Relaxed structures: YNiSb

Biaxial strain was applied to YNiSb in the (001) plane. Positive strain is tensile. The atoms and the rest of the lattice relaxed, so that the only stress is the imposed one.

YNiSb (F-43m), relaxed in SCAN (GPAW):
{"group": "F-43m", "cell": {"a": 6.287}, "sites": [["Ni", "4d", 0.25, 0.25, 0.75], ["Sb", "4a", 0, 0, 0], ["Y", "4b", 0, 0, 0.5]]}

YNiSb (F-43m), -1.6% biaxial strain in the (001) plane, relaxed in r2SCAN (VASP):
{"group": "I-4m2", "cell": {"a": 4.406, "c": 6.379}, "sites": [["Ni", "2d", 0, 0.5, 0.75], ["Sb", "2a", 0, 0, 0], ["Y", "2b", 0, 0, 0.5]]}

YNiSb (F-43m), -1.6% biaxial strain in the (001) plane, relaxed in PBEsol (Quantum ESPRESSO) (doubtful):
{"group": "I-4m2", "cell": {"a": 4.361, "c": 6.32}, "sites": [["Ni", "2d", 0, 0.5, 0.75], ["Sb", "2a", 0, 0, 0], ["Y", "2b", 0, 0, 0.5]]}

YNiSb (F-43m), -1.6% biaxial strain in the (001) plane, relaxed in LDA (VASP):
{"group": "I-4m2", "cell": {"a": 4.327, "c": 6.267}, "sites": [["Ni", "2d", 0, 0.5, 0.75], ["Sb", "2a", 0, 0, 0], ["Y", "2b", 0, 0, 0.5]]}

YNiSb (F-43m), -1.6% biaxial strain in the (001) plane, relaxed in SCAN (GPAW):
{"group": "I-4m2", "cell": {"a": 4.375, "c": 6.332}, "sites": [["Ni", "2d", 0, 0.5, 0.75], ["Sb", "2a", 0, 0, 0], ["Y", "2b", 0, 0, 0.5]]}

YNiSb (F-43m), -0.8% biaxial strain in the (001) plane, relaxed in r2SCAN (VASP):
{"group": "I-4m2", "cell": {"a": 4.442, "c": 6.355}, "sites": [["Ni", "2d", 0, 0.5, 0.75], ["Sb", "2a", 0, 0, 0], ["Y", "2b", 0, 0, 0.5]]}

YNiSb (F-43m), -0.8% biaxial strain in the (001) plane, relaxed in PBEsol (Quantum ESPRESSO) (doubtful):
{"group": "I-4m2", "cell": {"a": 4.397, "c": 6.293}, "sites": [["Ni", "2d", 0, 0.5, 0.75], ["Sb", "2a", 0, 0, 0], ["Y", "2b", 0, 0, 0.5]]}

YNiSb (F-43m), -0.8% biaxial strain in the (001) plane, relaxed in LDA (VASP):
{"group": "I-4m2", "cell": {"a": 4.362, "c": 6.242}, "sites": [["Ni", "2d", 0, 0.5, 0.75], ["Sb", "2a", 0, 0, 0], ["Y", "2b", 0, 0, 0.5]]}

YNiSb (F-43m), -0.8% biaxial strain in the (001) plane, relaxed in SCAN (GPAW):
{"group": "I-4m2", "cell": {"a": 4.41, "c": 6.309}, "sites": [["Ni", "2d", 0, 0.5, 0.75], ["Sb", "2a", 0, 0, 0], ["Y", "2b", 0, 0, 0.5]]}

YNiSb (F-43m), +0.8% biaxial strain in the (001) plane, relaxed in r2SCAN (VASP):
{"group": "I-4m2", "cell": {"a": 4.513, "c": 6.309}, "sites": [["Ni", "2d", 0, 0.5, 0.75], ["Sb", "2a", 0, 0, 0], ["Y", "2b", 0, 0, 0.5]]}

YNiSb (F-43m), +0.8% biaxial strain in the (001) plane, relaxed in PBEsol (Quantum ESPRESSO) (doubtful):
{"group": "I-4m2", "cell": {"a": 4.468, "c": 6.246}, "sites": [["Ni", "2d", 0, 0.5, 0.75], ["Sb", "2a", 0, 0, 0], ["Y", "2b", 0, 0, 0.5]]}

YNiSb (F-43m), +0.8% biaxial strain in the (001) plane, relaxed in LDA (VASP):
{"group": "I-4m2", "cell": {"a": 4.433, "c": 6.195}, "sites": [["Ni", "2d", 0, 0.5, 0.75], ["Sb", "2a", 0, 0, 0], ["Y", "2b", 0, 0, 0.5]]}

YNiSb (F-43m), +0.8% biaxial strain in the (001) plane, relaxed in SCAN (GPAW):
{"group": "I-4m2", "cell": {"a": 4.481, "c": 6.267}, "sites": [["Ni", "2c", 0, 0.5, 0.25], ["Sb", "2a", 0, 0, 0], ["Y", "2b", 0, 0, 0.5]]}

YNiSb (F-43m), +1.6% biaxial strain in the (001) plane, relaxed in r2SCAN (VASP):
{"group": "I-4m2", "cell": {"a": 4.549, "c": 6.289}, "sites": [["Ni", "2d", 0, 0.5, 0.75], ["Sb", "2a", 0, 0, 0], ["Y", "2b", 0, 0, 0.5]]}

YNiSb (F-43m), +1.6% biaxial strain in the (001) plane, relaxed in PBEsol (Quantum ESPRESSO) (doubtful):
{"group": "I-4m2", "cell": {"a": 4.503, "c": 6.226}, "sites": [["Ni", "2d", 0, 0.5, 0.75], ["Sb", "2a", 0, 0, 0], ["Y", "2b", 0, 0, 0.5]]}

YNiSb (F-43m), +1.6% biaxial strain in the (001) plane, relaxed in LDA (VASP):
{"group": "I-4m2", "cell": {"a": 4.468, "c": 6.174}, "sites": [["Ni", "2d", 0, 0.5, 0.75], ["Sb", "2a", 0, 0, 0], ["Y", "2b", 0, 0, 0.5]]}

YNiSb (F-43m), +1.6% biaxial strain in the (001) plane, relaxed in SCAN (GPAW):
{"group": "I-4m2", "cell": {"a": 4.517, "c": 6.248}, "sites": [["Ni", "2d", 0, 0.5, 0.75], ["Sb", "2a", 0, 0, 0], ["Y", "2b", 0, 0, 0.5]]}

YNiSb (F-43m), +1.6% biaxial strain in the (001) plane, other dimensions held, relaxed in r2SCAN (VASP):
{"group": "I-4m2", "cell": {"a": 4.549, "c": 6.332}, "sites": [["Ni", "2d", 0, 0.5, 0.75], ["Sb", "2a", 0, 0, 0], ["Y", "2b", 0, 0, 0.5]]}

YNiSb (F-43m), +1.6% biaxial strain in the (001) plane, other dimensions held, relaxed in PBEsol (Quantum ESPRESSO) (doubtful):
{"group": "I-4m2", "cell": {"a": 4.503, "c": 6.268}, "sites": [["Ni", "2d", 0, 0.5, 0.75], ["Sb", "2a", 0, 0, 0], ["Y", "2b", 0, 0, 0.5]]}

YNiSb (F-43m), +1.6% biaxial strain in the (001) plane, other dimensions held, relaxed in LDA (VASP):
{"group": "I-4m2", "cell": {"a": 4.468, "c": 6.219}, "sites": [["Ni", "2d", 0, 0.5, 0.75], ["Sb", "2a", 0, 0, 0], ["Y", "2b", 0, 0, 0.5]]}

YNiSb (F-43m), +1.6% biaxial strain in the (001) plane, other dimensions held, relaxed in SCAN (GPAW):
{"group": "I-4m2", "cell": {"a": 4.517, "c": 6.287}, "sites": [["Ni", "2d", 0, 0.5, 0.75], ["Sb", "2a", 0, 0, 0], ["Y", "2b", 0, 0, 0.5]]}
